Relaxed structures: TiSi3NbC5

A uniaxial stress strained TiSi3NbC5 along [0001]. Positive strain is tensile. Indices refer to the conventional cell of the ordered crystal (P3m1). The atoms and the rest of the lattice relaxed, so that the only stress is the imposed one.

TiSi3NbC5 (P3m1), -1% uniaxial strain along [0001], relaxed in r2SCAN (VASP):
{"group": "P3m1", "cell": {"a": 3.191, "c": 13.176}, "sites": [["C", "1a", 0, 0, 0.5454], ["C", "1a", 0, 0, 0.9447], ["C", "1b", "1/3", "2/3", 0.1705], ["C", "1b", "1/3", "2/3", 0.7315], ["C", "1c", "2/3", "1/3", 0.3572], ["Nb", "1b", "1/3", "2/3", 0.0067], ["Si", "1a", 0, 0, 0.4018], ["Si", "1b", "1/3", "2/3", 0.5911], ["Si", "1c", "2/3", "1/3", 0.2128], ["Ti", "1a", 0, 0, 0.7882]]}

TiSi3NbC5 (P3m1), -1% uniaxial strain along [0001], relaxed in PBEsol (VASP):
{"group": "P3m1", "cell": {"a": 3.183, "c": 13.13}, "sites": [["C", "1a", 0, 0, 0.5458], ["C", "1a", 0, 0, 0.9449], ["C", "1b", "1/3", "2/3", 0.1695], ["C", "1b", "1/3", "2/3", 0.7328], ["C", "1c", "2/3", "1/3", 0.3568], ["Nb", "1b", "1/3", "2/3", 0.0063], ["Si", "1a", 0, 0, 0.4014], ["Si", "1b", "1/3", "2/3", 0.5915], ["Si", "1c", "2/3", "1/3", 0.2118], ["Ti", "1a", 0, 0, 0.789]]}

TiSi3NbC5 (P3m1), -1% uniaxial strain along [0001], relaxed in GAM (VASP):
{"group": "P3m1", "cell": {"a": 3.179, "c": 13.168}, "sites": [["C", "1a", 0, 0, 0.545], ["C", "1a", 0, 0, 0.9456], ["C", "1b", "1/3", "2/3", 0.1708], ["C", "1b", "1/3", "2/3", 0.7309], ["C", "1c", "2/3", "1/3", 0.3568], ["Nb", "1b", "1/3", "2/3", 0.0075], ["Si", "1a", 0, 0, 0.4016], ["Si", "1b", "1/3", "2/3", 0.5908], ["Si", "1c", "2/3", "1/3", 0.2125], ["Ti", "1a", 0, 0, 0.7886]]}

TiSi3NbC5 (P3m1), -0.5% uniaxial strain along [0001], relaxed in r2SCAN (VASP):
{"group": "P3m1", "cell": {"a": 3.187, "c": 13.243}, "sites": [["C", "1a", 0, 0, 0.5451], ["C", "1a", 0, 0, 0.9447], ["C", "1b", "1/3", "2/3", 0.1706], ["C", "1b", "1/3", "2/3", 0.731], ["C", "1c", "2/3", "1/3", 0.3571], ["Nb", "1b", "1/3", "2/3", 0.0071], ["Si", "1a", 0, 0, 0.4019], ["Si", "1b", "1/3", "2/3", 0.5909], ["Si", "1c", "2/3", "1/3", 0.2132], ["Ti", "1a", 0, 0, 0.7884]]}

TiSi3NbC5 (P3m1), -0.5% uniaxial strain along [0001], relaxed in PBEsol (VASP):
{"group": "P3m1", "cell": {"a": 3.179, "c": 13.196}, "sites": [["C", "1a", 0, 0, 0.5455], ["C", "1a", 0, 0, 0.9449], ["C", "1b", "1/3", "2/3", 0.1696], ["C", "1b", "1/3", "2/3", 0.7323], ["C", "1c", "2/3", "1/3", 0.3568], ["Nb", "1b", "1/3", "2/3", 0.0067], ["Si", "1a", 0, 0, 0.4016], ["Si", "1b", "1/3", "2/3", 0.5913], ["Si", "1c", "2/3", "1/3", 0.2121], ["Ti", "1a", 0, 0, 0.7892]]}

TiSi3NbC5 (P3m1), -0.5% uniaxial strain along [0001], relaxed in GAM (VASP):
{"group": "P3m1", "cell": {"a": 3.176, "c": 13.234}, "sites": [["C", "1a", 0, 0, 0.5447], ["C", "1a", 0, 0, 0.9456], ["C", "1b", "1/3", "2/3", 0.1709], ["C", "1b", "1/3", "2/3", 0.7305], ["C", "1c", "2/3", "1/3", 0.3568], ["Nb", "1b", "1/3", "2/3", 0.0078], ["Si", "1a", 0, 0, 0.4017], ["Si", "1b", "1/3", "2/3", 0.5906], ["Si", "1c", "2/3", "1/3", 0.2128], ["Ti", "1a", 0, 0, 0.7887]]}

TiSi3NbC5 (P3m1), +0.5% uniaxial strain along [0001], relaxed in r2SCAN (VASP):
{"group": "P3m1", "cell": {"a": 3.18, "c": 13.376}, "sites": [["C", "1a", 0, 0, 0.5446], ["C", "1a", 0, 0, 0.9446], ["C", "1b", "1/3", "2/3", 0.1708], ["C", "1b", "1/3", "2/3", 0.7301], ["C", "1c", "2/3", "1/3", 0.3571], ["Nb", "1b", "1/3", "2/3", 0.0079], ["Si", "1a", 0, 0, 0.4021], ["Si", "1b", "1/3", "2/3", 0.5905], ["Si", "1c", "2/3", "1/3", 0.2138], ["Ti", "1a", 0, 0, 0.7886]]}

TiSi3NbC5 (P3m1), +0.5% uniaxial strain along [0001], relaxed in PBEsol (VASP):
{"group": "P3m1", "cell": {"a": 3.171, "c": 13.329}, "sites": [["C", "1a", 0, 0, 0.5449], ["C", "1a", 0, 0, 0.9448], ["C", "1b", "1/3", "2/3", 0.1697], ["C", "1b", "1/3", "2/3", 0.7313], ["C", "1c", "2/3", "1/3", 0.3567], ["Nb", "1b", "1/3", "2/3", 0.0076], ["Si", "1a", 0, 0, 0.4017], ["Si", "1b", "1/3", "2/3", 0.591], ["Si", "1c", "2/3", "1/3", 0.2128], ["Ti", "1a", 0, 0, 0.7895]]}

TiSi3NbC5 (P3m1), +0.5% uniaxial strain along [0001], relaxed in GAM (VASP):
{"group": "P3m1", "cell": {"a": 3.169, "c": 13.367}, "sites": [["C", "1a", 0, 0, 0.5442], ["C", "1a", 0, 0, 0.9455], ["C", "1b", "1/3", "2/3", 0.1711], ["C", "1b", "1/3", "2/3", 0.7295], ["C", "1c", "2/3", "1/3", 0.3568], ["Nb", "1b", "1/3", "2/3", 0.0085], ["Si", "1a", 0, 0, 0.4019], ["Si", "1b", "1/3", "2/3", 0.5902], ["Si", "1c", "2/3", "1/3", 0.2135], ["Ti", "1a", 0, 0, 0.7888]]}

TiSi3NbC5 (P3m1), +1% uniaxial strain along [0001], relaxed in r2SCAN (VASP):
{"group": "P3m1", "cell": {"a": 3.176, "c": 13.443}, "sites": [["C", "1a", 0, 0, 0.5443], ["C", "1a", 0, 0, 0.9446], ["C", "1b", "1/3", "2/3", 0.1709], ["C", "1b", "1/3", "2/3", 0.7297], ["C", "1c", "2/3", "1/3", 0.357], ["Nb", "1b", "1/3", "2/3", 0.0082], ["Si", "1a", 0, 0, 0.4021], ["Si", "1b", "1/3", "2/3", 0.5904], ["Si", "1c", "2/3", "1/3", 0.2141], ["Ti", "1a", 0, 0, 0.7887]]}

TiSi3NbC5 (P3m1), +1% uniaxial strain along [0001], relaxed in PBEsol (VASP):
{"group": "P3m1", "cell": {"a": 3.168, "c": 13.395}, "sites": [["C", "1a", 0, 0, 0.5446], ["C", "1a", 0, 0, 0.9448], ["C", "1b", "1/3", "2/3", 0.1698], ["C", "1b", "1/3", "2/3", 0.7308], ["C", "1c", "2/3", "1/3", 0.3567], ["Nb", "1b", "1/3", "2/3", 0.0079], ["Si", "1a", 0, 0, 0.4018], ["Si", "1b", "1/3", "2/3", 0.5908], ["Si", "1c", "2/3", "1/3", 0.2131], ["Ti", "1a", 0, 0, 0.7896]]}

TiSi3NbC5 (P3m1), +1% uniaxial strain along [0001], relaxed in GAM (VASP):
{"group": "P3m1", "cell": {"a": 3.166, "c": 13.434}, "sites": [["C", "1a", 0, 0, 0.544], ["C", "1a", 0, 0, 0.9455], ["C", "1b", "1/3", "2/3", 0.1712], ["C", "1b", "1/3", "2/3", 0.7291], ["C", "1c", "2/3", "1/3", 0.3568], ["Nb", "1b", "1/3", "2/3", 0.0089], ["Si", "1a", 0, 0, 0.4019], ["Si", "1b", "1/3", "2/3", 0.59], ["Si", "1c", "2/3", "1/3", 0.2138], ["Ti", "1a", 0, 0, 0.7888]]}

TiSi3NbC5 (P3m1), +1% uniaxial strain along [0001], other dimensions held, relaxed in r2SCAN (VASP):
{"group": "P3m1", "cell": {"a": 3.183, "c": 13.443}, "sites": [["C", "1a", 0, 0, 0.5444], ["C", "1a", 0, 0, 0.9447], ["C", "1b", "1/3", "2/3", 0.1708], ["C", "1b", "1/3", "2/3", 0.7298], ["C", "1c", "2/3", "1/3", 0.357], ["Nb", "1b", "1/3", "2/3", 0.008], ["Si", "1a", 0, 0, 0.4021], ["Si", "1b", "1/3", "2/3", 0.5905], ["Si", "1c", "2/3", "1/3", 0.214], ["Ti", "1a", 0, 0, 0.7887]]}

TiSi3NbC5 (P3m1), +1% uniaxial strain along [0001], other dimensions held, relaxed in PBEsol (VASP):
{"group": "P3m1", "cell": {"a": 3.175, "c": 13.395}, "sites": [["C", "1a", 0, 0, 0.5447], ["C", "1a", 0, 0, 0.9449], ["C", "1b", "1/3", "2/3", 0.1697], ["C", "1b", "1/3", "2/3", 0.731], ["C", "1c", "2/3", "1/3", 0.3566], ["Nb", "1b", "1/3", "2/3", 0.0077], ["Si", "1a", 0, 0, 0.4018], ["Si", "1b", "1/3", "2/3", 0.5909], ["Si", "1c", "2/3", "1/3", 0.213], ["Ti", "1a", 0, 0, 0.7896]]}

TiSi3NbC5 (P3m1), +1% uniaxial strain along [0001], other dimensions held, relaxed in GAM (VASP):
{"group": "P3m1", "cell": {"a": 3.173, "c": 13.434}, "sites": [["C", "1a", 0, 0, 0.5441], ["C", "1a", 0, 0, 0.9456], ["C", "1b", "1/3", "2/3", 0.1711], ["C", "1b", "1/3", "2/3", 0.7293], ["C", "1c", "2/3", "1/3", 0.3568], ["Nb", "1b", "1/3", "2/3", 0.0087], ["Si", "1a", 0, 0, 0.4019], ["Si", "1b", "1/3", "2/3", 0.5901], ["Si", "1c", "2/3", "1/3", 0.2137], ["Ti", "1a", 0, 0, 0.7888]]}
